Computed properties of MgCd3Hg3Te7 (R3m)

The starting structure is that of CdTe (F-43m), with 1/7 of the Cd replaced by Mg and 3/7 of the Cd replaced by Hg in one ordered arrangement.

How was it computed?
Structure relaxed by PBEsol in the program VASP. Relaxed separately: the machine-learned potential PET-OMat-S.

Computing times, on virtual CPUs of a shared server
Method | k-points | One run
PBEsol (VASP) | 7×7×7 | 3.7 min on 12 CPUs
PET-OMat-S | n/a | under 1 s on 1 CPU
One run is the wall time to compute the 14-atom cell from scratch, at fixed geometry with those k-points, plus any analysis of its bands, orbitals and charges, which differs between methods.

Spin-orbit coupling is left out of the properties listed below, though the crystal holds Hg and Te.

Where are the atoms?
The crystal is trigonal (R3m). Its primitive cell in extended XYZ format, in Å:
14
Lattice="-2.3004 3.9844 0 -2.3004 -3.9844 0 2.3004 -1.3281 26.1683" pbc="T T T"
Mg -2.3 1.328 7.502
Cd 0 0 0.022
Cd 0 0 22.443
Cd -2.3 -1.328 14.944
Te -2.3 -1.328 23.371
Te 0 0 19.629
Te 0 -2.656 15.867
Te -2.3 -1.328 12.128
Te 0 0 8.354
Te -2.3 1.328 4.706
Te -2.3 -1.328 0.945
Hg 0 -2.656 18.691
Hg 0 0 11.184
Hg -2.3 -1.328 3.765

Mg has 4 Te at 2.79 to 2.80 Å; Cd has 4 Te at 2.81 to 2.82 Å; Hg has 4 Te at 2.82 to 2.83 Å.

What does the calculation predict?
Property | PBEsol | PET-OMat-S
Band gap (eV) | 0.02 | n/a
Formation energy (eV/atom) | −0.337 | −0.388
Volume per atom (Å³) | 34.26 | 36.35
Bulk modulus (GPa) | n/a | 33

The PBEsol gap is so narrow that the bands may be crossed or inverted. Local-orbital RPBE in the program SIESTA disagrees on the band gap, giving 0.42 eV.

What is known of its stability?
At 0 K, PET-OMat-S finds no imaginary vibration in a supercell of 56 atoms.